Relaxed structures: CdZnSSe

Biaxial strain was applied to CdZnSSe in the (100) plane. Positive strain is tensile. Indices refer to the conventional cell of the ordered crystal (Pmm2). On the tetragonal axes of the simpler crystal in which S and Se aren't told apart, (100) is of the type {100}. The atoms and the rest of the lattice relaxed, so that the only stress is the imposed one.

CdZnSSe (Pmm2), +0.75% biaxial strain in the (100) plane, relaxed in PBEsol (VASP):
{"group": "Pmm2", "cell": {"a": 3.976, "b": 4.085, "c": 5.83}, "sites": [["Cd", "1a", 0, 0, 0.015], ["S", "1b", 0, 0.5, 0.2721], ["Se", "1c", 0.5, 0, 0.7231], ["Zn", "1d", 0.5, 0.5, 0.4898]]}

CdZnSSe (Pmm2), +1.5% biaxial strain in the (100) plane, relaxed in PBEsol (VASP):
{"group": "Pmm2", "cell": {"a": 3.951, "b": 4.115, "c": 5.874}, "sites": [["Cd", "1a", 0, 0, 0.0163], ["S", "1b", 0, 0.5, 0.2708], ["Se", "1c", 0.5, 0, 0.7222], ["Zn", "1d", 0.5, 0.5, 0.4908]]}

CdZnSSe (Pmm2), +2.25% biaxial strain in the (100) plane, relaxed in PBEsol (VASP):
{"group": "Pmm2", "cell": {"a": 3.928, "b": 4.146, "c": 5.917}, "sites": [["Cd", "1a", 0, 0, 0.0174], ["S", "1b", 0, 0.5, 0.2696], ["Se", "1c", 0.5, 0, 0.7213], ["Zn", "1d", 0.5, 0.5, 0.4917]]}

CdZnSSe (Pmm2), +2.25% biaxial strain in the (100) plane, other dimensions held, relaxed in PBEsol (VASP):
{"group": "Pmm2", "cell": {"a": 4.003, "b": 4.146, "c": 5.917}, "sites": [["Cd", "1a", 0, 0, 0.0154], ["S", "1b", 0, 0.5, 0.2712], ["Se", "1c", 0.5, 0, 0.7232], ["Zn", "1d", 0.5, 0.5, 0.4902]]}
